Relaxed structures: LuNbO4

Hydrostatic pressure was applied to LuNbO4. The atoms and the lattice relaxed at each pressure.

LuNbO4 (P-4m2), at 2.5 GPa, relaxed in r2SCAN (VASP):
{"group": "P-4m2", "cell": {"a": 3.539, "c": 5.302}, "sites": [["Lu", "1a", 0, 0, 0], ["Nb", "1c", 0.5, 0.5, 0.5], ["O", "2g", 0, 0.5, 0.2251], ["O", "2g", 0, 0.5, 0.6773]]}

LuNbO4 (P-4m2), at 2.5 GPa, relaxed in PBE (GPAW):
{"group": "P-4m2", "cell": {"a": 3.554, "c": 5.371}, "sites": [["Lu", "1a", 0, 0, 0], ["Nb", "1c", 0.5, 0.5, 0.5], ["O", "2g", 0, 0.5, 0.2211], ["O", "2g", 0, 0.5, 0.6707]]}

LuNbO4 (P-4m2), at 5 GPa, relaxed in r2SCAN (VASP):
{"group": "P-4m2", "cell": {"a": 3.529, "c": 5.269}, "sites": [["Lu", "1a", 0, 0, 0], ["Nb", "1c", 0.5, 0.5, 0.5], ["O", "2g", 0, 0.5, 0.2269], ["O", "2g", 0, 0.5, 0.6801]]}

LuNbO4 (P-4m2), at 5 GPa, relaxed in PBE (GPAW):
{"group": "P-4m2", "cell": {"a": 3.542, "c": 5.332}, "sites": [["Lu", "1a", 0, 0, 0], ["Nb", "1c", 0.5, 0.5, 0.5], ["O", "2g", 0, 0.5, 0.2231], ["O", "2g", 0, 0.5, 0.6737]]}

LuNbO4 (P-4m2), at 7.5 GPa, relaxed in r2SCAN (VASP):
{"group": "P-4m2", "cell": {"a": 3.518, "c": 5.239}, "sites": [["Lu", "1a", 0, 0, 0], ["Nb", "1c", 0.5, 0.5, 0.5], ["O", "2g", 0, 0.5, 0.2286], ["O", "2g", 0, 0.5, 0.6827]]}

LuNbO4 (P-4m2), at 7.5 GPa, relaxed in PBE (GPAW):
{"group": "P-4m2", "cell": {"a": 3.531, "c": 5.296}, "sites": [["Lu", "1a", 0, 0, 0], ["Nb", "1c", 0.5, 0.5, 0.5], ["O", "2g", 0, 0.5, 0.2249], ["O", "2g", 0, 0.5, 0.6766]]}

LuNbO4 (P-4m2), at 10 GPa, relaxed in r2SCAN (VASP):
{"group": "P-4m2", "cell": {"a": 3.509, "c": 5.212}, "sites": [["Lu", "1a", 0, 0, 0], ["Nb", "1c", 0.5, 0.5, 0.5], ["O", "2g", 0, 0.5, 0.2301], ["O", "2g", 0, 0.5, 0.685]]}

LuNbO4 (P-4m2), at 10 GPa, relaxed in PBE (GPAW):
{"group": "P-4m2", "cell": {"a": 3.52, "c": 5.264}, "sites": [["Lu", "1a", 0, 0, 0], ["Nb", "1c", 0.5, 0.5, 0.5], ["O", "2g", 0, 0.5, 0.2269], ["O", "2g", 0, 0.5, 0.6795]]}

LuNbO4 (P-4m2), at 10 GPa, relaxed in PBEsol (VASP):
{"group": "P-4m2", "cell": {"a": 3.493, "c": 5.18}, "sites": [["Lu", "1a", 0, 0, 0], ["Nb", "1c", 0.5, 0.5, 0.5], ["O", "2g", 0, 0.5, 0.2311], ["O", "2g", 0, 0.5, 0.6865]]}
